Relaxed structures: Y4Sc2InGaN8

Biaxial strain was applied to Y4Sc2InGaN8 in the (001) plane. Positive strain is tensile. Indices refer to the conventional cell of the ordered crystal (Cm). The atoms and the rest of the lattice relaxed, so that the only stress is the imposed one.

Y4Sc2InGaN8 (Cm), -1.2% biaxial strain in the (001) plane, relaxed in PBEsol (VASP):
{"group": "Cm", "cell": {"a": 21.513, "b": 3.264, "c": 5.784, "beta": 96.61}, "sites": [["Ga", "2a", 0.3736, 0.5, 0.6584], ["In", "2a", 0.1217, 0, 0.369], ["N", "2a", 0.0553, 0, 0.6863], ["N", "2a", 0.0577, 0.5, 0.1777], ["N", "2a", 0.1858, 0.5, 0.5566], ["N", "2a", 0.1892, 0, 0.0562], ["N", "2a", 0.315, 0.5, 0.9405], ["N", "2a", 0.319, 0, 0.4574], ["N", "2a", 0.4353, 0, 0.7932], ["N", "2a", 0.4468, 0.5, 0.2957], ["Sc", "2a", 0.4979, 0, 0.4969], ["Sc", "2a", 0.499, 0.5, 0.9962], ["Y", "2a", 0.1211, 0.5, 0.8701], ["Y", "2a", 0.2509, 0, 0.7507], ["Y", "2a", 0.2518, 0.5, 0.2567], ["Y", "2a", 0.3801, 0, 0.1383]]}

Y4Sc2InGaN8 (Cm), -2.4% biaxial strain in the (001) plane, relaxed in PBEsol (VASP):
{"group": "Cm", "cell": {"a": 21.252, "b": 3.224, "c": 5.825, "beta": 96.48}, "sites": [["Ga", "2a", 0.126, 0, 0.3433], ["In", "2a", 0.3787, 0.5, 0.6315], ["N", "2a", 0.0533, 0, 0.7028], ["N", "2a", 0.0645, 0.5, 0.2057], ["N", "2a", 0.1803, 0.5, 0.5407], ["N", "2a", 0.1851, 0, 0.0587], ["N", "2a", 0.3106, 0.5, 0.9441], ["N", "2a", 0.3145, 0, 0.4445], ["N", "2a", 0.4422, 0, 0.8234], ["N", "2a", 0.445, 0.5, 0.3143], ["Sc", "2a", 0.0011, 0, 0.0038], ["Sc", "2a", 0.0025, 0.5, 0.5021], ["Y", "2a", 0.1201, 0.5, 0.8621], ["Y", "2a", 0.2486, 0, 0.743], ["Y", "2a", 0.2488, 0.5, 0.2494], ["Y", "2a", 0.3789, 0, 0.1306]]}

Y4Sc2InGaN8 (Cm), -3.6% biaxial strain in the (001) plane, relaxed in PBEsol (VASP):
{"group": "Cm", "cell": {"a": 20.991, "b": 3.185, "c": 5.869, "beta": 96.36}, "sites": [["Ga", "2a", 0.1256, 0, 0.344], ["In", "2a", 0.3791, 0.5, 0.6319], ["N", "2a", 0.0532, 0, 0.7018], ["N", "2a", 0.0644, 0.5, 0.2046], ["N", "2a", 0.1796, 0.5, 0.5389], ["N", "2a", 0.1852, 0, 0.0583], ["N", "2a", 0.3103, 0.5, 0.9447], ["N", "2a", 0.3147, 0, 0.4457], ["N", "2a", 0.4421, 0, 0.8249], ["N", "2a", 0.4451, 0.5, 0.3152], ["Sc", "2a", 0.0013, 0, 0.0038], ["Sc", "2a", 0.0029, 0.5, 0.5009], ["Y", "2a", 0.1203, 0.5, 0.8619], ["Y", "2a", 0.2484, 0.5, 0.2496], ["Y", "2a", 0.2489, 0, 0.7424], ["Y", "2a", 0.3789, 0, 0.1312]]}

Y4Sc2InGaN8 (Cm), -3.6% biaxial strain in the (001) plane, other dimensions held, relaxed in PBEsol (VASP):
{"group": "Cm", "cell": {"a": 20.991, "b": 3.185, "c": 5.741, "beta": 96.47}, "sites": [["Ga", "2a", 0.1245, 0, 0.3541], ["In", "2a", 0.3788, 0.5, 0.6307], ["N", "2a", 0.0543, 0, 0.6967], ["N", "2a", 0.064, 0.5, 0.2053], ["N", "2a", 0.1794, 0.5, 0.5404], ["N", "2a", 0.1855, 0, 0.0581], ["N", "2a", 0.3108, 0.5, 0.942], ["N", "2a", 0.3148, 0, 0.4435], ["N", "2a", 0.443, 0, 0.8213], ["N", "2a", 0.4451, 0.5, 0.3125], ["Sc", "2a", 0.0015, 0, 0.0055], ["Sc", "2a", 0.0023, 0.5, 0.502], ["Y", "2a", 0.1202, 0.5, 0.8664], ["Y", "2a", 0.248, 0, 0.7425], ["Y", "2a", 0.2488, 0.5, 0.2499], ["Y", "2a", 0.3789, 0, 0.1289]]}
